Relaxed structures: Ga2Al2BP5

A uniaxial stress strained Ga2Al2BP5 along [11-20]. Positive strain is tensile. Indices refer to the conventional cell of the ordered crystal (R3m). The atoms and the rest of the lattice relaxed, so that the only stress is the imposed one.

Ga2Al2BP5 (R3m), -1.5% uniaxial strain along [11-20], relaxed in PBE (VASP):
{"group": "Cm", "cell": {"a": 6.553, "b": 3.709, "c": 15.714, "beta": 98.22}, "sites": [["Al", "2a", 0.304, 0.5, 0.4118], ["Al", "2a", 0.4018, 0, 0.2033], ["B", "2a", 0.1964, 0, 0.5955], ["Ga", "2a", 0.0979, 0.5, 0.7875], ["Ga", "2a", 0.4999, 0.5, 0.995], ["P", "2a", 0.0458, 0.5, 0.6347], ["P", "2a", 0.1544, 0, 0.4685], ["P", "2a", 0.2519, 0.5, 0.2595], ["P", "2a", 0.3501, 0, 0.0511], ["P", "2a", 0.4479, 0.5, 0.843]]}

Ga2Al2BP5 (R3m), -3% uniaxial strain along [11-20], relaxed in PBE (VASP):
{"group": "Cm", "cell": {"a": 6.584, "b": 3.652, "c": 15.756, "beta": 98.46}, "sites": [["Al", "2a", 0.3041, 0.5, 0.4117], ["Al", "2a", 0.4023, 0, 0.2031], ["B", "2a", 0.1942, 0, 0.5956], ["Ga", "2a", 0.0014, 0, 0.9947], ["Ga", "2a", 0.0999, 0.5, 0.7871], ["P", "2a", 0.0468, 0.5, 0.6348], ["P", "2a", 0.1527, 0, 0.4689], ["P", "2a", 0.2506, 0.5, 0.2598], ["P", "2a", 0.3498, 0, 0.0512], ["P", "2a", 0.4482, 0.5, 0.8431]]}

Ga2Al2BP5 (R3m), -4.5% uniaxial strain along [11-20], relaxed in PBE (VASP):
{"group": "Cm", "cell": {"a": 6.616, "b": 3.596, "c": 15.798, "beta": 98.69}, "sites": [["Al", "2a", 0.3042, 0.5, 0.4115], ["Al", "2a", 0.4028, 0, 0.2028], ["B", "2a", 0.1919, 0, 0.5956], ["Ga", "2a", 0.0029, 0, 0.9944], ["Ga", "2a", 0.1019, 0.5, 0.7868], ["P", "2a", 0.0478, 0.5, 0.6348], ["P", "2a", 0.1511, 0, 0.4692], ["P", "2a", 0.2493, 0.5, 0.2601], ["P", "2a", 0.3495, 0, 0.0514], ["P", "2a", 0.4485, 0.5, 0.8433]]}

Ga2Al2BP5 (R3m), -4.5% uniaxial strain along [11-20], other dimensions held, relaxed in PBE (VASP):
{"group": "Cm", "cell": {"a": 6.522, "b": 3.596, "c": 15.67, "beta": 97.98}, "sites": [["Al", "2a", 0.3067, 0.5, 0.4114], ["Al", "2a", 0.4025, 0, 0.2026], ["B", "2a", 0.1945, 0, 0.5962], ["Ga", "2a", 0.0013, 0, 0.9941], ["Ga", "2a", 0.0998, 0.5, 0.7865], ["P", "2a", 0.0464, 0.5, 0.6348], ["P", "2a", 0.1541, 0, 0.4694], ["P", "2a", 0.2495, 0.5, 0.2602], ["P", "2a", 0.3483, 0, 0.0514], ["P", "2a", 0.4468, 0.5, 0.8433]]}
